Monoclinic Li2CS2O from first principles

Li2CS2O was built from Li2CO3 (C2/c) by replacing 66.7% of the O by S in an ordered pattern.

Method
VASP relaxed the cell in PBEsol, with PBE PAW potentials (Li_sv, C, O, S), a 520 eV cutoff, Gaussian smearing of 0.02 eV. That geometry also served for the hybrid HSE06@PBE (GPAW) and r2SCAN (Quantum ESPRESSO).

Computing times, on virtual CPUs of a shared server
Method | k-points | One run
PBEsol (VASP) | 6×6×4 | not given
r2SCAN (Quantum ESPRESSO) | 6×6×4 | 6.5 min on 8 CPUs
HSE06@PBE (GPAW) | 3×3×3 | not given
One run is the wall time to compute the 12-atom cell from scratch, at fixed geometry with those k-points, plus any analysis of its bands, orbitals and charges, which differs between methods.

The formation energy's elemental references include diamond-cubic C and the S8 molecule.

Structure
The crystal is monoclinic (Cc). Its primitive cell in POSCAR format:
Li2CS2O
1.0
2.5466 -4.9748 0.1071
5.5876 0.1151 0.1071
-2.353 1.4058 6.2772
Li C S O
4 2 4 2
Direct
0.7015 0.7618 0.4034
0.4043 0.2037 0.179
0.2037 0.4043 0.679
0.7618 0.7015 0.9034
0.9582 0.0013 0.7327
0.0013 0.9582 0.2327
0.6852 0.297 0.6906
0.297 0.6852 0.1906
0.2791 0.0076 0.7897
0.0076 0.2791 0.2897
0.9224 0.778 0.7046
0.778 0.9224 0.2046

Properties
Property | Method and value
Band gap (eV) | PBEsol gives 1.87, HSE06@PBE gives 3.03, r2SCAN gives 2.25
Formation energy (eV/atom) | PBEsol gives −0.959
Volume per atom (Å³) | PBEsol gives 14.84
Harmonic-mean electron mass (m_e) | PBEsol gives 1.488

In PBEsol the gap is indirect; the valence edge is mainly S p. Local-orbital PBE in the program SIESTA disagrees on the volume per atom, giving 15.93 Å³. The machine-learned potential MACE-MPA-0 has no result, as it relaxes the crystal to another structure.

Stability
Its PBEsol energy of mixing from Li2CO3 and Li2CS3 in the C2/c structure is +38 meV/atom.